Relaxed structures: Zr2NiZn3

Films of Zr2NiZn3 with (10-10) faces were cut to different thicknesses. Each has the bulk's composition, and bare surfaces. Indices refer to the conventional cell of the ordered crystal (P63/mmc). The in-plane lattice was held at the bulk's, and all atoms relaxed.

The (10-10) surface of Zr2NiZn3 (P63/mmc), 4.4 Å film, relaxed in r2SCAN:
12
Lattice="5.1204 0 0 0 8.2701 0 0 0 15.9334" pbc="T T F"
Zn 2.56 2.068 6.489
Zr 0 0.566 6.679
Zr 0 3.569 6.679
Zn 1.288 6.203 7.195
Zn 3.832 6.203 7.195
Ni 2.56 0 7.967
Ni 2.56 4.135 7.967
Zn 1.288 2.068 8.739
Zn 3.832 2.068 8.739
Zr 0 4.701 9.255
Zr 0 7.704 9.255
Zn 2.56 6.203 9.444

The (10-10) surface of Zr2NiZn3 (P63/mmc), 4.4 Å film, relaxed in PBEsol:
12
Lattice="5.0817 0 0 0 8.211 0 0 0 15.9334" pbc="T T F"
Zn 2.541 2.053 6.504
Zr 0 0.568 6.705
Zr 0 3.538 6.705
Zn 1.276 6.158 7.175
Zn 3.805 6.158 7.175
Ni 2.541 0 7.967
Ni 2.541 4.105 7.967
Zn 1.276 2.053 8.758
Zn 3.805 2.053 8.758
Zr 0 4.673 9.229
Zr 0 7.643 9.229
Zn 2.541 6.158 9.43

The (10-10) surface of Zr2NiZn3 (P63/mmc), 8.8 Å film, spin-polarized, relaxed in r2SCAN:
24
Lattice="5.1204 0 0 0 8.2701 0 0 0 20.3335" pbc="T T F"
Zn 2.56 2.068 6.465
Zr 0 0.512 6.63
Zr 0 3.623 6.63
Zn 1.29 6.203 7.167
Zn 3.83 6.203 7.167
Ni 2.56 4.155 7.911
Ni 2.56 8.25 7.911
Zn 1.294 2.068 8.705
Zn 3.827 2.068 8.705
Zr 0 4.598 9.44
Zn 2.56 6.203 9.408
Zr 0 7.807 9.44
Zr 2.56 0.463 10.894
Zn 0 2.068 10.925
Zr 2.56 3.672 10.894
Zn 1.267 6.203 11.629
Zn 3.854 6.203 11.629
Ni 0 0.02 12.422
Ni 0 4.115 12.422
Zn 1.27 2.068 13.167
Zn 3.85 2.068 13.167
Zr 2.56 4.647 13.703
Zr 2.56 7.758 13.703
Zn 0 6.203 13.869

The (10-10) surface of Zr2NiZn3 (P63/mmc), 8.8 Å film, spin-polarized, relaxed in PBEsol:
24
Lattice="5.0817 0 0 0 8.211 0 0 0 20.3335" pbc="T T F"
Zn 2.541 2.053 6.459
Zr 0 0.524 6.676
Zr 0 3.582 6.676
Zn 1.275 6.158 7.189
Zn 3.807 6.158 7.189
Ni 2.541 4.121 7.961
Ni 2.541 8.196 7.961
Zn 1.284 2.053 8.716
Zn 3.797 2.053 8.716
Zn 2.541 6.158 9.425
Zr 0 4.562 9.467
Zr 0 7.754 9.467
Zr 2.541 0.457 10.866
Zn 0 2.053 10.908
Zr 2.541 3.649 10.866
Zn 1.256 6.158 11.618
Zn 3.825 6.158 11.618
Ni 0 0.015 12.372
Ni 0 4.09 12.372
Zn 1.266 2.053 13.145
Zn 3.816 2.053 13.145
Zr 2.541 4.629 13.657
Zr 2.541 7.687 13.657
Zn 0 6.158 13.874

The (10-10) surface of Zr2NiZn3 (P63/mmc), 13.2 Å film, relaxed in r2SCAN:
36
Lattice="5.1204 0 0 0 8.2701 0 0 0 24.7336" pbc="T T F"
Zn 2.56 2.068 6.431
Zr 0 0.542 6.593
Zr 0 3.593 6.593
Zn 1.291 6.203 7.184
Zn 3.829 6.203 7.184
Ni 2.56 4.15 7.963
Ni 2.56 8.255 7.963
Zn 1.291 2.068 8.682
Zn 3.829 2.068 8.682
Zr 0 4.575 9.399
Zn 2.56 6.203 9.422
Zr 0 7.83 9.399
Zr 2.56 0.429 10.86
Zn 0 2.068 10.891
Zr 2.56 3.706 10.86
Zn 1.271 6.203 11.648
Zn 3.85 6.203 11.648
Ni 0 0 12.367
Ni 0 4.135 12.367
Zn 1.271 2.068 13.085
Zn 3.85 2.068 13.085
Zn 0 6.203 13.842
Zr 2.56 4.564 13.873
Zr 2.56 7.841 13.873
Zr 0 0.44 15.334
Zn 2.56 2.068 15.312
Zr 0 3.695 15.334
Zn 1.291 6.203 16.052
Zn 3.829 6.203 16.052
Ni 2.56 0.015 16.77
Ni 2.56 4.12 16.77
Zn 1.291 2.068 17.55
Zn 3.829 2.068 17.55
Zr 0 4.677 18.141
Zr 0 7.728 18.141
Zn 2.56 6.203 18.302

The (10-10) surface of Zr2NiZn3 (P63/mmc), 13.2 Å film, relaxed in PBEsol:
36
Lattice="5.0817 0 0 0 8.211 0 0 0 24.7336" pbc="T T F"
Zn 2.541 2.053 6.469
Zr 0 0.544 6.659
Zr 0 3.562 6.659
Zn 1.276 6.158 7.206
Zn 3.806 6.158 7.206
Ni 2.541 4.117 7.981
Ni 2.541 8.199 7.981
Zn 1.282 2.053 8.721
Zn 3.799 2.053 8.721
Zr 0 4.552 9.423
Zn 2.541 6.158 9.436
Zr 0 7.764 9.423
Zr 2.541 0.43 10.871
Zn 0 2.053 10.904
Zr 2.541 3.675 10.871
Zn 1.264 6.158 11.648
Zn 3.818 6.158 11.648
Ni 0 0 12.367
Ni 0 4.105 12.367
Zn 1.264 2.053 13.085
Zn 3.818 2.053 13.085
Zn 0 6.158 13.83
Zr 2.541 4.536 13.862
Zr 2.541 7.781 13.862
Zr 0 0.447 15.311
Zn 2.541 2.053 15.298
Zr 0 3.659 15.311
Zn 1.282 6.158 16.013
Zn 3.799 6.158 16.013
Ni 2.541 0.012 16.753
Ni 2.541 4.094 16.753
Zn 1.276 2.053 17.528
Zn 3.806 2.053 17.528
Zr 0 4.649 18.075
Zr 0 7.667 18.075
Zn 2.541 6.158 18.265
